Relaxed structures: Y4Ag3Zn

In Y4Ag3Zn, every Zn atom was replaced by Cd, In or Hg. Each began in the structure of Y4Ag3Zn, and the atoms and the lattice relaxed within its symmetry.

Y4Ag3Cd (P4/mmm), relaxed in PBEsol (VASP):
{"group": "P4/mmm", "cell": {"a": 3.599, "c": 14.502}, "sites": [["Ag", "1c", 0.5, 0.5, 0], ["Ag", "2h", 0.5, 0.5, 0.2472], ["Cd", "1d", 0.5, 0.5, 0.5], ["Y", "2g", 0, 0, 0.123], ["Y", "2g", 0, 0, 0.3677]]}

Y4Ag3In (P4/mmm), relaxed in PBEsol (VASP):
{"group": "P4/mmm", "cell": {"a": 3.576, "c": 14.777}, "sites": [["Ag", "1c", 0.5, 0.5, 0], ["Ag", "2h", 0.5, 0.5, 0.2433], ["In", "1d", 0.5, 0.5, 0.5], ["Y", "2g", 0, 0, 0.122], ["Y", "2g", 0, 0, 0.3651]]}

Y4Ag3Hg (P4/mmm), relaxed in PBEsol (VASP):
{"group": "P4/mmm", "cell": {"a": 3.591, "c": 14.496}, "sites": [["Ag", "1c", 0.5, 0.5, 0], ["Ag", "2h", 0.5, 0.5, 0.247], ["Hg", "1d", 0.5, 0.5, 0.5], ["Y", "2g", 0, 0, 0.1237], ["Y", "2g", 0, 0, 0.3701]]}
